Relaxed structures: In

In pure In, a fraction x of the In atoms was replaced by Al. Every composition used one cell of 4 atoms, and the atoms and the lattice relaxed.

In (I4/mmm), relaxed in LDA (CP2K) (doubtful: the k-mesh, or the interpolation on it, may be too coarse):
{"group": "I4/mmm", "cell": {"a": 3.356, "c": 4.406}, "sites": [["In", "2a", 0, 0, 0]]}

AlIn3 (I4/mmm), unstable to distortion according to a learned potential, relaxed in PBE (Quantum ESPRESSO):
{"group": "I4/mmm", "cell": {"a": 4.756, "c": 8.849}, "sites": [["Al", "2a", 0, 0, 0], ["In", "2b", 0, 0, 0.5], ["In", "4d", 0, 0.5, 0.25]]}

AlIn3 (I4/mmm), unstable to distortion according to a learned potential, relaxed in r2SCAN (GPAW):
{"group": "I4/mmm", "cell": {"a": 4.699, "c": 8.615}, "sites": [["Al", "2a", 0, 0, 0], ["In", "2b", 0, 0, 0.5], ["In", "4d", 0, 0.5, 0.25]]}

AlIn3 (I4/mmm), unstable to distortion according to a learned potential, relaxed in LDA (CP2K):
{"group": "I4/mmm", "cell": {"a": 4.638, "c": 8.509}, "sites": [["Al", "2a", 0, 0, 0], ["In", "2b", 0, 0, 0.5], ["In", "4d", 0, 0.5, 0.25]]}

AlIn (P4/mmm), relaxed in PBE (Quantum ESPRESSO):
{"group": "P4/mmm", "cell": {"a": 3.254, "c": 4.203}, "sites": [["Al", "1a", 0, 0, 0], ["In", "1d", 0.5, 0.5, 0.5]]}

Al3In (I4/mmm), relaxed in PBE (Quantum ESPRESSO):
{"group": "I4/mmm", "cell": {"a": 4.211, "c": 8.676}, "sites": [["Al", "2b", 0, 0, 0.5], ["Al", "4d", 0, 0.5, 0.25], ["In", "2a", 0, 0, 0]]}
